Relaxed structures: Ta5Pt

In Ta5Pt, every Pt atom was replaced by Pd, Ag or Au. Each began in the structure of Ta5Pt, and the atoms and the lattice relaxed within its symmetry.

Ta5Pt (C2/m), relaxed in PBEsol:
{"group": "C2/m", "cell": {"a": 10.166, "b": 3.359, "c": 6.36, "beta": 108.65}, "sites": [["Pt", "2c", 0, 0, 0.5], ["Ta", "2a", 0, 0, 0], ["Ta", "4i", 0.1649, 0.5, 0.834], ["Ta", "4i", 0.1682, 0.5, 0.3321]]}

Ta5Pt (C2/m), relaxed in HSE06:
{"group": "C2/m", "cell": {"a": 10.264, "b": 3.365, "c": 6.412, "beta": 108.99}, "sites": [["Pt", "2c", 0, 0, 0.5], ["Ta", "2a", 0, 0, 0], ["Ta", "4i", 0.1651, 0.5, 0.8342], ["Ta", "4i", 0.1681, 0.5, 0.3318]]}

Ta5Pt (C2/m), relaxed in HISS:
{"group": "C2/m", "cell": {"a": 10.262, "b": 3.363, "c": 6.399, "beta": 109.14}, "sites": [["Pt", "2c", 0, 0, 0.5], ["Ta", "2a", 0, 0, 0], ["Ta", "4i", 0.1655, 0.5, 0.8335], ["Ta", "4i", 0.1673, 0.5, 0.332]]}

Ta5Pd (C2/m), relaxed in PBEsol:
{"group": "C2/m", "cell": {"a": 10.249, "b": 3.332, "c": 6.359, "beta": 108.54}, "sites": [["Pd", "2c", 0, 0, 0.5], ["Ta", "2a", 0, 0, 0], ["Ta", "4i", 0.1659, 0.5, 0.8345], ["Ta", "4i", 0.1671, 0.5, 0.3306]]}

Ta5Pd (C2/m), relaxed in HSE06:
{"group": "C2/m", "cell": {"a": 10.384, "b": 3.34, "c": 6.402, "beta": 108.88}, "sites": [["Pd", "2c", 0, 0, 0.5], ["Ta", "2a", 0, 0, 0], ["Ta", "4i", 0.1666, 0.5, 0.8349], ["Ta", "4i", 0.1666, 0.5, 0.3298]]}

Ta5Pd (C2/m), relaxed in HISS:
{"group": "C2/m", "cell": {"a": 10.369, "b": 3.338, "c": 6.399, "beta": 109.02}, "sites": [["Pd", "2c", 0, 0, 0.5], ["Ta", "2a", 0, 0, 0], ["Ta", "4i", 0.1665, 0.5, 0.8347], ["Ta", "4i", 0.1666, 0.5, 0.3299]]}

Ta5Ag (C2/m), relaxed in PBEsol:
{"group": "C2/m", "cell": {"a": 10.289, "b": 3.415, "c": 6.318, "beta": 108.39}, "sites": [["Ag", "2c", 0, 0, 0.5], ["Ta", "2a", 0, 0, 0], ["Ta", "4i", 0.1671, 0.5, 0.8379], ["Ta", "4i", 0.1678, 0.5, 0.3272]]}

Ta5Ag (C2/m), relaxed in HSE06:
{"group": "C2/m", "cell": {"a": 10.483, "b": 3.403, "c": 6.393, "beta": 108.67}, "sites": [["Ag", "2c", 0, 0, 0.5], ["Ta", "2a", 0, 0, 0], ["Ta", "4i", 0.1671, 0.5, 0.3247], ["Ta", "4i", 0.1686, 0.5, 0.8392]]}

Ta5Ag (C2/m), relaxed in HISS:
{"group": "C2/m", "cell": {"a": 10.506, "b": 3.391, "c": 6.388, "beta": 108.65}, "sites": [["Ag", "2c", 0, 0, 0.5], ["Ta", "2a", 0, 0, 0], ["Ta", "4i", 0.167, 0.5, 0.3246], ["Ta", "4i", 0.1687, 0.5, 0.8391]]}

Ta5Au (C2/m), relaxed in PBEsol:
{"group": "C2/m", "cell": {"a": 10.183, "b": 3.45, "c": 6.31, "beta": 108.5}, "sites": [["Au", "2c", 0, 0, 0.5], ["Ta", "2a", 0, 0, 0], ["Ta", "4i", 0.1659, 0.5, 0.8371], ["Ta", "4i", 0.1692, 0.5, 0.329]]}

Ta5Au (C2/m), relaxed in HSE06:
{"group": "C2/m", "cell": {"a": 10.324, "b": 3.456, "c": 6.355, "beta": 108.83}, "sites": [["Au", "2c", 0, 0, 0.5], ["Ta", "2a", 0, 0, 0], ["Ta", "4i", 0.1665, 0.5, 0.838], ["Ta", "4i", 0.1688, 0.5, 0.3282]]}

Ta5Au (C2/m), relaxed in HISS:
{"group": "C2/m", "cell": {"a": 10.378, "b": 3.424, "c": 6.363, "beta": 108.88}, "sites": [["Au", "2c", 0, 0, 0.5], ["Ta", "2a", 0, 0, 0], ["Ta", "4i", 0.1671, 0.5, 0.8381], ["Ta", "4i", 0.1682, 0.5, 0.3274]]}
